Relaxed structures: TeAsI

The crystal structure of TeAsI was changed from P3m1 to P21/m or C2/m. The composition was held, and the atoms and the lattice relaxed within each structure's symmetry.

TeAsI (P3m1), relaxed in HSE06+D3 (VASP):
{"group": "P3m1", "cell": {"a": 4.021, "c": 6.721}, "sites": [["As", "1c", "2/3", "1/3", 0.0203], ["I", "1b", "1/3", "2/3", 0.7329], ["Te", "1a", 0, 0, 0.2468]]}

TeAsI (P3m1), relaxed in rev-vdW-DF2 (Quantum ESPRESSO):
{"group": "P3m1", "cell": {"a": 4.062, "c": 6.686}, "sites": [["As", "1c", "2/3", "1/3", 0.021], ["I", "1b", "1/3", "2/3", 0.7265], ["Te", "1a", 0, 0, 0.2524]]}

TeAsI (P3m1), relaxed in vdW-DF3-opt1 (Quantum ESPRESSO):
{"group": "P3m1", "cell": {"a": 4.047, "c": 6.608}, "sites": [["As", "1c", "2/3", "1/3", 0.0204], ["I", "1b", "1/3", "2/3", 0.7234], ["Te", "1a", 0, 0, 0.2562]]}

TeAsI (P3m1), relaxed in sX-LDA (VASP):
{"group": "P3m1", "cell": {"a": 3.977, "c": 6.572}, "sites": [["As", "1c", "2/3", "1/3", 0.0202], ["I", "1b", "1/3", "2/3", 0.7301], ["Te", "1a", 0, 0, 0.2497]]}

TeAsI (P3m1), relaxed in vdW-DF (SIESTA):
{"group": "P3m1", "cell": {"a": 4.214, "c": 7.115}, "sites": [["As", "1c", "2/3", "1/3", 0.0207], ["I", "1b", "1/3", "2/3", 0.7352], ["Te", "1a", 0, 0, 0.2441]]}

TeAsI (P21/m), relaxed in sX-LDA (VASP):
{"group": "P2_1/m", "cell": {"a": 6.73, "b": 3.976, "c": 6.949, "beta": 91.42}, "sites": [["As", "2e", 0.0035, 0.25, 0.2274], ["I", "2e", 0.2714, 0.25, 0.5981], ["Te", "2e", 0.2367, 0.75, 0.0839]]}

TeAsI (C2/m), relaxed in rev-vdW-DF2 (Quantum ESPRESSO):
{"group": "C2/m", "cell": {"a": 13.701, "b": 4.069, "c": 9.057, "beta": 130.79}, "sites": [["As", "4i", 0.1302, 0, 0.7614], ["I", "4i", 0.0809, 0.5, 0.3609], ["Te", "4i", 0.1883, 0, 0.106]]}

TeAsI (C2/m), relaxed in vdW-DF3-opt1 (Quantum ESPRESSO):
{"group": "C2/m", "cell": {"a": 13.598, "b": 4.051, "c": 8.966, "beta": 130.65}, "sites": [["As", "4i", 0.1297, 0, 0.7588], ["I", "4i", 0.0815, 0.5, 0.361], ["Te", "4i", 0.1873, 0, 0.1069]]}

TeAsI (C2/m), relaxed in sX-LDA (VASP):
{"group": "C2/m", "cell": {"a": 13.459, "b": 3.981, "c": 8.887, "beta": 130.93}, "sites": [["As", "4i", 0.1291, 0, 0.499], ["I", "4i", 0.0792, 0.5, 0.7981], ["Te", "4i", 0.1907, 0, 0.2757]]}

TeAsI (C2/m), relaxed in vdW-DF (SIESTA):
{"group": "C2/m", "cell": {"a": 14.516, "b": 4.235, "c": 9.631, "beta": 131.22}, "sites": [["As", "4i", 0.1289, 0, 0.7701], ["I", "4i", 0.0769, 0.5, 0.357], ["Te", "4i", 0.1945, 0, 0.1106]]}
